Relaxed structures: IrTe2

In IrTe2, one Te atom in 30 (site 3 of 5) was replaced by As or Sb. All runs used one cell of 45 atoms, in which the atoms and the lattice relaxed.

IrTe2 (P-1), relaxed in r2SCAN:
{"group": "P-1", "cell": {"a": 3.989, "b": 6.833, "c": 14.599, "alpha": 97.24, "beta": 92.46, "gamma": 106.68}, "sites": [["Ir", "1a", 0, 0, 0], ["Ir", "2i", 0.1408, 0.4289, 0.5884], ["Ir", "2i", 0.4264, 0.789, 0.2039], ["Te", "2i", 0.0497, 0.0494, 0.1834], ["Te", "2i", 0.1976, 0.4699, 0.7757], ["Te", "2i", 0.2212, 0.3091, 0.4127], ["Te", "2i", 0.3729, 0.737, 0.0189], ["Te", "2i", 0.4782, 0.8359, 0.3868]]}

IrTe2 (P-1), relaxed in PBEsol:
{"group": "P-1", "cell": {"a": 3.97, "b": 6.617, "c": 14.451, "alpha": 98.65, "beta": 92.77, "gamma": 107.29}, "sites": [["Ir", "1a", 0, 0, 0], ["Ir", "2i", 0.1384, 0.4321, 0.5878], ["Ir", "2i", 0.4258, 0.7863, 0.2038], ["Te", "2i", 0.0539, 0.0536, 0.1847], ["Te", "2i", 0.2031, 0.4808, 0.7771], ["Te", "2i", 0.2192, 0.2975, 0.4107], ["Te", "2i", 0.3677, 0.7286, 0.017], ["Te", "2i", 0.485, 0.8395, 0.3881]]}

As substituting for Te (site 3 of 5) in IrTe2 (P-1), 1 in 30, relaxed in r2SCAN:
45
Lattice="-5.9508 6.525 0.0263 -5.9842 -6.516 -0.0035 3.3365 -2.0743 14.4175" pbc="T T T"
Ir -5.953 6.508 0.046
Te -9.947 -1.773 0.301
Te -5.971 -1.778 0.282
Te -1.995 -1.78 0.278
Te -3.98 -0.055 2.641
Te -7.96 -0.059 2.657
Te 0.001 -0.044 2.676
Ir -5.962 -1.801 2.946
Ir -1.986 -1.809 2.941
Ir -9.941 -1.808 2.964
Te -7.943 -3.555 3.289
Te -3.981 -3.549 3.264
Te -5.949 2.977 3.26
Te -5.958 -1.868 5.586
Te -1.947 -1.825 5.573
Te -3.974 4.682 5.606
Ir -7.904 -3.656 5.988
Ir -3.96 -3.652 5.96
Te -7.968 1.158 5.966
Te -3.958 1.161 5.976
Ir -5.923 2.867 5.956
As -5.974 -5.155 6.06
Ir -0.679 1.614 8.448
Ir -2.683 -4.937 8.466
Te -4.625 -3.206 8.47
Te -0.652 -3.222 8.458
Ir -4.655 1.581 8.498
Te -2.634 3.321 8.488
Te -4.672 -6.702 8.795
Te -2.624 -0.191 8.838
Te -6.622 -0.204 8.858
Te -2.654 -5.067 11.166
Te -4.619 1.459 11.196
Te -0.637 1.462 11.174
Ir -6.612 -0.279 11.498
Ir -2.628 -0.284 11.475
Ir 1.342 -0.288 11.459
Te -8.599 -2.022 11.805
Te -4.613 -2.029 11.783
Te -0.639 -2.038 11.761
Te -2.626 -0.319 14.143
Te 1.351 -0.329 14.129
Te -6.608 -0.32 14.165
Ir -4.617 -2.084 14.428
Ir -0.643 -2.089 14.411

As substituting for Te (site 3 of 5) in IrTe2 (P-1), 1 in 30, relaxed in PBEsol:
45
Lattice="-5.9263 6.3158 -0.07 -5.9452 -6.2943 0.1175 3.2905 -2.2492 14.2154" pbc="T T T"
Ir -0.004 -0.011 0.028
Te -5.94 -1.758 0.288
Te -1.986 -1.764 0.279
Te -9.896 -1.747 0.316
Te -3.958 -0.065 2.634
Te -7.916 -0.066 2.656
Te 0 -0.061 2.67
Ir -5.933 -1.797 2.94
Ir -1.982 -1.806 2.929
Ir -9.892 -1.795 2.967
Te -5.93 2.775 3.149
Te -7.907 -3.539 3.283
Te -3.965 -3.543 3.254
Te -1.933 -1.839 5.545
Te -3.955 4.456 5.471
Te -5.92 -1.877 5.561
Te -7.922 0.961 5.836
Te -3.936 0.958 5.831
Ir -5.892 2.656 5.833
Ir -3.936 -3.652 5.937
As -5.936 -5.164 6.018
Ir -7.856 -3.649 5.966
Ir -4.662 1.41 8.337
Ir -0.706 1.431 8.276
Te -2.653 3.131 8.327
Ir -2.693 -4.894 8.414
Te -4.631 -3.176 8.425
Te -0.677 -3.192 8.409
Te -6.621 -0.358 8.715
Te -2.647 -0.353 8.685
Te -4.67 -6.645 8.755
Te -4.619 1.292 11.024
Te -0.658 1.289 10.99
Te -2.656 -5.02 11.103
Ir 1.311 -0.455 11.28
Ir -6.602 -0.438 11.338
Ir -2.64 -0.446 11.305
Te -4.619 -2.174 11.62
Te -0.664 -2.187 11.59
Te -8.582 -2.164 11.654
Te 1.317 -0.503 13.939
Te -6.6 -0.489 13.994
Te -2.639 -0.491 13.96
Ir -0.667 -2.253 14.22
Ir -4.619 -2.245 14.244

Sb substituting for Te (site 3 of 5) in IrTe2 (P-1), 1 in 30, relaxed in r2SCAN:
45
Lattice="-5.9731 6.5283 0.0283 -5.9927 -6.506 0.0021 3.3385 -2.0803 14.4415" pbc="T T T"
Ir -5.988 -6.502 0.012
Ir -7.974 0.01 0.019
Te -5.986 -1.757 0.292
Te -1.996 -1.757 0.282
Te -9.975 -1.746 0.304
Te -7.976 -0.048 2.665
Te -3.991 -0.045 2.654
Te 0.003 -0.04 2.669
Ir -9.975 -1.783 2.97
Ir -5.977 -1.79 2.957
Ir -1.984 -1.79 2.95
Te -7.977 -3.533 3.281
Te -3.978 -3.528 3.271
Te -5.974 2.99 3.265
Te -5.976 -1.889 5.598
Te -1.937 -1.801 5.577
Te -4 4.689 5.605
Sb -6.001 -5.362 5.966
Ir -7.968 -3.637 5.978
Ir -3.941 -3.65 5.969
Te -7.977 1.163 5.984
Te -3.999 1.167 5.993
Ir -5.951 2.887 5.968
Ir -2.685 -4.935 8.483
Te -4.647 -3.227 8.474
Te -0.652 -3.22 8.475
Ir -4.675 1.588 8.522
Ir -0.696 1.586 8.515
Te -2.635 3.309 8.494
Te -4.672 -6.71 8.841
Te -6.644 -0.198 8.882
Te -2.653 -0.195 8.879
Te -2.656 -5.058 11.187
Te -4.635 1.469 11.221
Te -0.642 1.456 11.219
Ir -6.633 -0.267 11.522
Ir -2.646 -0.276 11.514
Ir 1.344 -0.288 11.496
Te -8.624 -2.007 11.833
Te -4.635 -2.019 11.815
Te -0.649 -2.027 11.798
Te -6.624 -0.301 14.191
Te -2.638 -0.312 14.181
Te 1.352 -0.323 14.163
Ir -0.65 -2.076 14.449

Sb substituting for Te (site 3 of 5) in IrTe2 (P-1), 1 in 30, relaxed in PBEsol:
45
Lattice="-5.9421 6.3221 -0.0664 -5.957 -6.2968 0.1162 3.2961 -2.2462 14.2449" pbc="T T T"
Ir -7.927 0.013 0.032
Ir -5.956 -6.296 0.125
Te -1.987 -1.752 0.276
Te -9.918 -1.735 0.312
Te -5.952 -1.748 0.296
Te -3.968 -0.063 2.641
Te 0.001 -0.069 2.648
Te -7.932 -0.066 2.66
Ir -1.981 -1.801 2.931
Ir -9.92 -1.789 2.965
Ir -5.945 -1.796 2.95
Te -5.945 2.782 3.154
Te -7.934 -3.529 3.279
Te -3.962 -3.531 3.263
Te -1.923 -1.823 5.543
Te -3.978 4.466 5.47
Te -5.936 -1.893 5.573
Ir -5.914 2.674 5.847
Sb -5.96 -5.353 5.939
Te -7.929 0.968 5.858
Te -3.965 0.969 5.853
Ir -7.916 -3.628 5.962
Ir -3.915 -3.641 5.953
Te -2.655 3.135 8.341
Ir -2.696 -4.891 8.432
Te -4.65 -3.188 8.439
Te -0.679 -3.187 8.426
Ir -4.677 1.423 8.361
Ir -0.717 1.427 8.354
Te -6.636 -0.348 8.739
Te -2.664 -0.344 8.726
Te -4.672 -6.65 8.801
Te -4.631 1.305 11.05
Te -0.66 1.294 11.046
Te -2.66 -5.013 11.125
Ir -2.652 -0.433 11.344
Ir 1.315 -0.446 11.321
Ir -6.618 -0.425 11.361
Te -0.669 -2.171 11.627
Te -8.6 -2.151 11.675
Te -4.632 -2.162 11.651
Te -6.612 -0.474 14.018
Te -2.647 -0.482 13.999
Te 1.32 -0.495 13.977
Ir -0.67 -2.24 14.258
